Relaxed structures: Y2Ir4Ge3Si

One point defect at a time was put into Y2Ir4Ge3Si: Ir vacancy (site 1 of 3); Ir vacancy (site 3 of 3). The perfect cell has 30 atoms. Its lattice was held, and the atoms relaxed.

A neutral Ir vacancy (site 1 of 3) in Y2Ir4Ge3Si (P-4m2), 30-atom cell, relaxed in r2SCAN:
{"group": "C222", "cell": {"a": 5.9, "b": 17.701, "c": 10.029}, "sites": [["Ge", "2c", 0, 0.5, 0.5], ["Ge", "4h", 0, 0.1629, 0.5], ["Ge", "4k", 0.25, 0.25, 0.1375], ["Ge", "8l", 0.2353, 0.0808, 0.8773], ["Ir", "2b", 0, 0.5, 0], ["Ir", "4g", 0, 0.1702, 0], ["Ir", "4g", 0, 0.3344, 0], ["Ir", "4k", 0.25, 0.25, 0.3807], ["Ir", "8l", 0.2484, 0.081, 0.6317], ["Si", "2d", 0, 0, 0.5], ["Si", "4h", 0, 0.3374, 0.5], ["Y", "4k", 0.25, 0.25, 0.7428], ["Y", "8l", 0.241, 0.4146, 0.2485]]}

A neutral Ir vacancy (site 1 of 3) in Y2Ir4Ge3Si (P-4m2), 30-atom cell, relaxed in PBEsol:
{"group": "C222", "cell": {"a": 5.87, "b": 17.611, "c": 9.997}, "sites": [["Ge", "2c", 0, 0.5, 0.5], ["Ge", "4h", 0, 0.1629, 0.5], ["Ge", "4k", 0.25, 0.25, 0.1381], ["Ge", "8l", 0.2309, 0.0796, 0.878], ["Ir", "2b", 0, 0.5, 0], ["Ir", "4g", 0, 0.1707, 0], ["Ir", "4g", 0, 0.3349, 0], ["Ir", "4k", 0.25, 0.25, 0.3805], ["Ir", "8l", 0.2481, 0.081, 0.6324], ["Si", "2d", 0, 0, 0.5], ["Si", "4h", 0, 0.3373, 0.5], ["Y", "4k", 0.25, 0.25, 0.744], ["Y", "8l", 0.2389, 0.4144, 0.2488]]}

A neutral Ir vacancy (site 3 of 3) in Y2Ir4Ge3Si (P-4m2), 30-atom cell, relaxed in r2SCAN:
29
Lattice="4.1721 4.1721 0 -4.1721 8.3442 0 0 0 10.0295" pbc="T T T"
Ir 4.156 4.159 0.001
Ir -2.083 10.428 0.047
Ge 2.055 4.22 1.346
Ge -2.117 8.328 1.407
Ge 2.021 8.346 1.387
Y 0.036 2.121 2.416
Y -0.155 6.252 2.515
Y -0.054 10.411 2.587
Ir 2.053 4.639 3.775
Ir 2.042 8.02 3.857
Ir -2.175 8.42 3.883
Si 4.084 4.113 4.943
Ge 1.886 2.319 4.963
Si 0.012 4.089 4.961
Ge -2.092 6.141 4.978
Si -0.049 8.316 5.057
Ge 2.68 6.259 5.577
Ir 0.161 6.142 6.152
Ir -0.121 10.464 6.201
Y -2.092 8.293 7.402
Y -2.121 4.255 7.495
Y 2.064 4.138 7.594
Ge -0.04 6.278 8.611
Ge -0.001 2.076 8.724
Ge -0.017 10.411 8.651
Ir -0.05 4.197 10.001
Ir -2.118 6.261 10.019
Ir 2.039 6.286 10.001
Ir -0.045 8.338 10.022

A neutral Ir vacancy (site 3 of 3) in Y2Ir4Ge3Si (P-4m2), 30-atom cell, relaxed in PBEsol:
29
Lattice="4.151 4.151 0 -4.151 8.3021 0 0 0 9.9965" pbc="T T T"
Ir 2.067 2.088 0.042
Ge 2.029 4.211 1.384
Ge -2.115 8.285 1.382
Ge 1.999 8.294 1.423
Y 0.029 2.101 2.397
Y -0.167 6.225 2.47
Y -0.053 10.368 2.549
Ir 1.992 4.703 3.822
Ir -2.162 8.355 3.84
Ir 1.982 7.851 3.902
Ge 1.875 2.294 4.945
Si -0.033 4.085 4.904
Si 4.064 4.097 4.907
Ge -2.055 6.088 4.95
Si -0.098 8.313 5.039
Ge 2.826 6.206 5.682
Ir 0.283 6.13 6.041
Ir -0.102 10.423 6.18
Y -2.089 8.255 7.414
Y -2.11 4.252 7.478
Y 2.04 4.09 7.599
Ge -0.032 6.245 8.525
Ge -0.018 10.359 8.621
Ge -0.023 2.081 8.672
Ir 4.116 4.147 9.993
Ir -0.058 4.187 9.979
Ir -2.1 6.215 9.976
Ir 2.015 6.256 9.972
Ir -0.041 8.286 9.975
